Relaxed structures: PbHfO3

The crystal structure of PbHfO3 was changed from Pm-3m to Amm2 or Pnma. The composition was held, and the atoms and the lattice relaxed within each structure's symmetry.

PbHfO3 (Amm2), unstable to distortion according to a learned potential, relaxed in PBEsol (VASP):
{"group": "Amm2", "cell": {"a": 4.097, "b": 5.806, "c": 5.91}, "sites": [["Hf", "2b", 0.5, 0, 0.5121], ["O", "2a", 0, 0, 0.5527], ["O", "4e", 0.5, 0.2357, 0.7921], ["Pb", "2a", 0, 0, 0.9579]]}

PbHfO3 (Pnma), relaxed in PBEsol (VASP):
{"group": "Pnma", "cell": {"a": 5.782, "b": 8.164, "c": 5.778}, "sites": [["Hf", "4a", 0, 0, 0], ["O", "4c", 0.0085, 0.75, 0.0648], ["O", "8d", 0.2199, 0.5342, 0.7197], ["Pb", "4c", 0.0165, 0.25, 0.4943]]}
